Relaxed structures: Pt3Se4Te2

In Pt3Se4Te2, one Pt atom in 12 (site 2 of 3) was replaced by Nb, Hf or Bi. All runs used one cell of 36 atoms, in which the atoms and the lattice relaxed.

Nb substituting for Pt (site 2 of 3) in Pt3Se4Te2 (P3m1), 1 in 12, relaxed in PBE+D3(BJ) (VASP):
{"group": "P3m1", "cell": {"a": 7.72, "c": 14.973}, "sites": [["Nb", "1a", 0, 0, 0.3034], ["Pt", "1a", 0, 0, 0.0016], ["Pt", "1a", 0, 0, 0.6666], ["Pt", "3d", 0.0006, 0.5003, 0.6672], ["Pt", "3d", 0.0016, 0.5008, 0.9995], ["Pt", "3d", 0.002, 0.501, 0.3303], ["Se", "1b", "1/3", "2/3", 0.244], ["Se", "1b", "1/3", "2/3", 0.5831], ["Se", "1b", "1/3", "2/3", 0.9173], ["Se", "1c", "2/3", "1/3", 0.0814], ["Se", "3d", 0.1681, 0.3362, 0.0838], ["Se", "3d", 0.3322, 0.1661, 0.9183], ["Se", "3d", 0.3335, 0.1667, 0.5806], ["Se", "3d", 0.3457, 0.1728, 0.2372], ["Te", "1c", "2/3", "1/3", 0.425], ["Te", "1c", "2/3", "1/3", 0.762], ["Te", "3d", 0.1641, 0.3282, 0.4267], ["Te", "3d", 0.1663, 0.3326, 0.7617]]}

Hf substituting for Pt (site 2 of 3) in Pt3Se4Te2 (P3m1), 1 in 12, relaxed in PBE+D3(BJ) (VASP):
{"group": "P3m1", "cell": {"a": 7.73, "c": 15.025}, "sites": [["Hf", "1a", 0, 0, 0.3012], ["Pt", "1a", 0, 0, 0.0014], ["Pt", "1a", 0, 0, 0.6673], ["Pt", "3d", 0.0013, 0.5006, 0.9989], ["Pt", "3d", 0.0019, 0.5009, 0.3301], ["Pt", "3d", 0.5001, 0.0001, 0.6687], ["Se", "1b", "1/3", "2/3", 0.2443], ["Se", "1b", "1/3", "2/3", 0.5856], ["Se", "1b", "1/3", "2/3", 0.917], ["Se", "1c", "2/3", "1/3", 0.0786], ["Se", "3d", 0.168, 0.336, 0.0834], ["Se", "3d", 0.3317, 0.1659, 0.9182], ["Se", "3d", 0.3345, 0.1673, 0.5823], ["Se", "3d", 0.3567, 0.1784, 0.234], ["Te", "1c", "2/3", "1/3", 0.4247], ["Te", "1c", "2/3", "1/3", 0.7636], ["Te", "3d", 0.1663, 0.3326, 0.762], ["Te", "3d", 0.1671, 0.3341, 0.4279]]}

Bi substituting for Pt (site 2 of 3) in Pt3Se4Te2 (P3m1), 1 in 12, relaxed in PBE+D3(BJ) (VASP):
{"group": "P3m1", "cell": {"a": 7.787, "c": 14.868}, "sites": [["Bi", "1a", 0, 0, 0.3094], ["Pt", "1a", 0, 0, 0.0026], ["Pt", "1a", 0, 0, 0.6674], ["Pt", "3d", 0.0029, 0.5014, 0.9999], ["Pt", "3d", 0.5005, 0.001, 0.3258], ["Pt", "3d", 0.5014, 0.0027, 0.6702], ["Se", "1b", "1/3", "2/3", 0.2405], ["Se", "1b", "1/3", "2/3", 0.5858], ["Se", "1b", "1/3", "2/3", 0.9156], ["Se", "1c", "2/3", "1/3", 0.0816], ["Se", "3d", 0.1678, 0.3356, 0.0843], ["Se", "3d", 0.3332, 0.1666, 0.9205], ["Se", "3d", 0.3352, 0.1676, 0.5831], ["Se", "3d", 0.3743, 0.1871, 0.2275], ["Te", "1c", "2/3", "1/3", 0.4219], ["Te", "1c", "2/3", "1/3", 0.7662], ["Te", "3d", 0.1666, 0.3332, 0.7623], ["Te", "3d", 0.1773, 0.3545, 0.4294]]}
